Relaxed structures: CuZr

Biaxial strain was applied to CuZr in the (111) plane. Positive strain is tensile. The atoms and the rest of the lattice relaxed, so that the only stress is the imposed one.

CuZr (Pm-3m), -1% biaxial strain in the (111) plane, relaxed in PBEsol (VASP):
{"group": "R-3m", "cell": {"a": 4.518, "c": 5.648}, "sites": [["Cu", "3a", 0, 0, 0], ["Zr", "3b", 0, 0, 0.5]]}

CuZr (Pm-3m), +1% biaxial strain in the (111) plane, relaxed in PBEsol (VASP):
{"group": "R-3m", "cell": {"a": 4.609, "c": 5.534}, "sites": [["Cu", "3a", 0, 0, 0], ["Zr", "3b", 0, 0, 0.5]]}

CuZr (Pm-3m), +2% biaxial strain in the (111) plane, relaxed in PBEsol (VASP):
{"group": "R-3m", "cell": {"a": 4.655, "c": 5.485}, "sites": [["Cu", "3a", 0, 0, 0], ["Zr", "3b", 0, 0, 0.5]]}

CuZr (Pm-3m), +2% biaxial strain in the (111) plane, other dimensions held, relaxed in PBEsol (VASP):
{"group": "R-3m", "cell": {"a": 4.655, "c": 5.589}, "sites": [["Cu", "3a", 0, 0, 0], ["Zr", "3b", 0, 0, 0.5]]}
